Relaxed structures: RhSb3

In RhSb3, every Rh atom was replaced by Fe, Co, Ni or Pd. Each began in the structure of RhSb3, and the atoms and the lattice relaxed within its symmetry.

RhSb3 (Im-3), relaxed in PBEsol:
{"group": "Im-3", "cell": {"a": 9.248}, "sites": [["Rh", "8c", 0.25, 0.25, 0.25], ["Sb", "24g", 0, 0.3396, 0.1551]]}

FeSb3 (Im-3), spin-polarized, relaxed in PBEsol:
{"group": "Im-3", "cell": {"a": 9.045}, "sites": [["Fe", "8c", 0.25, 0.25, 0.25], ["Sb", "24g", 0, 0.3307, 0.1601]]}

CoSb3 (Im-3), relaxed in PBEsol:
{"group": "Im-3", "cell": {"a": 8.986}, "sites": [["Co", "8c", 0.25, 0.25, 0.25], ["Sb", "24g", 0, 0.3332, 0.1597]]}

PdSb3 (Im-3), relaxed in PBEsol:
{"group": "Im-3", "cell": {"a": 9.425}, "sites": [["Pd", "8c", 0.25, 0.25, 0.25], ["Sb", "24g", 0, 0.3451, 0.1549]]}

FeSb3 (Im-3), held on the lattice of RhSb3, spin-polarized, relaxed in PBEsol:
{"group": "Im-3", "cell": {"a": 9.248}, "sites": [["Fe", "8c", 0.25, 0.25, 0.25], ["Sb", "24g", 0, 0.3306, 0.1602]]}
